K2LiFeF6 (Fm-3m)

The starting structure is Materials Project mp-1112185.

VASP relaxed the atoms and the lattice in PBE+U, with PBE PAW potentials (Li_sv, F, K_sv, Fe_pv), a 520 eV cutoff, Gaussian smearing of 0.05 eV, U = 5.3 eV on Fe d and 4×4×3 k-points along the computed cell's own vectors. r2SCAN was run once at that geometry, with no U, from the same starting spins. The spins are collinear and spin–orbit coupling is left out, so no moment has an orbital part. An atom's moment is the part within a sphere round it, so the atoms' moments needn't add up to the cell's. In a test, such moments on V to Ni lay typically 0.2 to 0.4 μB from measured ordered moments. In a test, a search of spin orders like the one below ended with antiparallel spins for three in four known antiferromagnets, and with parallel ones for seven in eight ferromagnets.

Computing times, on virtual CPUs of a shared server
Method | k-points | Work | Runs | Total CPU time
PBE+U (VASP) | 4×4×3 | 1 cell of 20 atoms, relaxed | 7 | 2.7 h
r2SCAN (VASP) | 4×4×3 | 1 cell of 20 atoms, fixed geometry | 1 | 62 min
A total includes any relaxation, mostly from another method's geometry, and further runs for band edges, spin states, other properties or references, whose cells and meshes can differ.

The PBE+U formation energy is against the pure elements, each relaxed by the same method but with no U on Fe. It includes the fitted corrections of Wang et al. (2021) that the Materials Project uses: −0.462 eV for each F and −2.256 eV for each Fe. In a test on known compounds, such values lay typically 0.05 eV per atom from measured enthalpies, and over 0.18 in one case of ten. It doesn't show whether the crystal is stable against other compounds.

Net spin moment of the 20-atom cell: PBE+U gives 0.00 μB, r2SCAN gives 0.00 μB
Formation energy: PBE+U gives −3.000 eV/atom
Volume: PBE+U gives 13.50 Å³ per atom

In PBE+U the state given has antiparallel spins that cancel, and a gap at the computed k-points. Its spins started with sizes of 5 μB on Fe. The cell was doubled to hold this order. The crystal was first relaxed from a start with parallel spins, and two other patterns of signs were then tried at that geometry. The lower lay 1 meV per atom of Fe below the first state, so it was relaxed in its turn and is the one given. The first had parallel spins, with a net moment of 10.00 μB for this cell. So small a difference leaves the true order open. The relaxation kept the symmetry of the atoms and their starting spins. Any distortions of under 0.02 Å were then averaged out.

The crystal is cubic (Fm-3m). Its 20-atom cell in POSCAR format:
K2LiFeF6
1.0
0 4.072 4.072
0 -4.072 4.072
8.144 0 0
Li F K Fe
2 12 4 2
Direct
0 0 0.5
0.5 0.5 0
0.7412 0.7412 0.5
0 0 0.7588
0.2588 0.2588 0.5
0.7412 0.2588 0.5
0.2588 0.7412 0.5
0 0 0.2412
0.2412 0.2412 0
0.5 0.5 0.2588
0.7588 0.7588 0
0.2412 0.7588 0
0.7588 0.2412 0
0.5 0.5 0.7412
0.5 0 0.25
0.5 0 0.75
0 0.5 0.75
0 0.5 0.25
0 0 0
0.5 0.5 0.5

Spin moments in μB, in the same order of atoms:
PBE+U: 0.00 0.00 −0.08 0.08 −0.08 −0.08 −0.08 0.08 0.08 −0.08 0.08 0.08 0.08 −0.08 0.00 0.00 0.00 0.00 4.41 −4.41
r2SCAN: 0.00 0.00 −0.10 0.10 −0.10 −0.10 −0.10 0.10 0.10 −0.10 0.10 0.10 0.10 −0.10 0.00 0.00 0.00 0.00 4.28 −4.28